Hexagonal Hg4InFeO7 from first principles

The starting structure is that of Zn4InGaO7 (P63/mmc), with Ga replaced by Fe, and Zn replaced by Hg.

VASP relaxed the atoms and the lattice in PBE+U, with PBE PAW potentials (O, Fe_pv, In_d, Hg), a 520 eV cutoff, Gaussian smearing of 0.05 eV, U = 5.3 eV on Fe d and 8×8×1 k-points along the computed cell's own vectors. r2SCAN was run once at that geometry, with no U, from the same starting spins. The spins are collinear and spin–orbit coupling is left out, so no moment has an orbital part. An atom's moment is the part within a sphere round it, so the atoms' moments needn't add up to the cell's. In a test, such moments on V to Ni lay typically 0.2 to 0.4 μB from measured ordered moments. In a test, a search of spin orders like the one below ended with antiparallel spins for three in four known antiferromagnets, and with parallel ones for seven in eight ferromagnets.

Computing times, on virtual CPUs of a shared server
Method | k-points | Work | Runs | Total CPU time
PBE+U (VASP) | 8×8×1 | 1 cell of 26 atoms, relaxed | 4 | 11 h
r2SCAN (VASP) | 8×8×1 | 1 cell of 26 atoms, fixed geometry | 1 | 2.6 h
A total includes any relaxation, mostly from another method's geometry, and further runs for band edges, spin states, other properties or references, whose cells and meshes can differ.

In a metal, r2SCAN tends to overstate moments. The PBE+U formation energy is against the pure elements, each relaxed by the same method but with no U on Fe. It includes the fitted corrections of Wang et al. (2021) that the Materials Project uses: −0.687 eV for each O and −2.256 eV for each Fe. In a test on known compounds, such values lay typically 0.05 eV per atom from measured enthalpies, and over 0.18 in one case of ten. It doesn't show whether the crystal is stable against other compounds.

Net spin moment of the 26-atom cell: PBE+U gives 10.10 μB, r2SCAN gives 9.54 μB
Formation energy: PBE+U gives −0.964 eV/atom
Volume: PBE+U gives 15.84 Å³ per atom

In PBE+U the state given has parallel spins, and no gap or one of under 0.1 eV. Its spins started with sizes of 5 μB on Fe. The crystal was first relaxed from a start with parallel spins, and one other pattern of signs was then tried at that geometry. The first state is the one given. The other had antiparallel spins that cancel, and lay within 1 meV per atom of Fe of it, above or below. So small a difference leaves the true order open. The relaxation kept the symmetry of the atoms and their starting spins. Any distortions of under 0.02 Å were then averaged out. r2SCAN reached another spin state than PBE+U did.

The crystal is hexagonal, P63/mmc (No. 194), with a = 3.522 Å, c = 38.344 Å. These and the sites are of the conventional cell, and the computed one has 26 atoms.

Element | Site | Position | Spin moment in PBE+U (μB) | Spin moment in r2SCAN (μB)
O | 4f | 2/3, 1/3, 0.0264 | 0.00 | 0.00
O | 4e | 0, 0, 0.1127 | 0.01 | 0.01
O | 4f | 2/3, 1/3, 0.1980 | 0.12 | 0.10
O | 2b | 0, 0, 1/4 | 0.29 | 0.33
Fe | 2d | 2/3, 1/3, 1/4 | 4.29 | 3.99
In | 2a | 0, 0, 0 | 0.00 | 0.00
Hg | 4f | 2/3, 1/3, 0.0856 | 0.00 | 0.00
Hg | 4e | 0, 0, 0.1711 | 0.02 | 0.02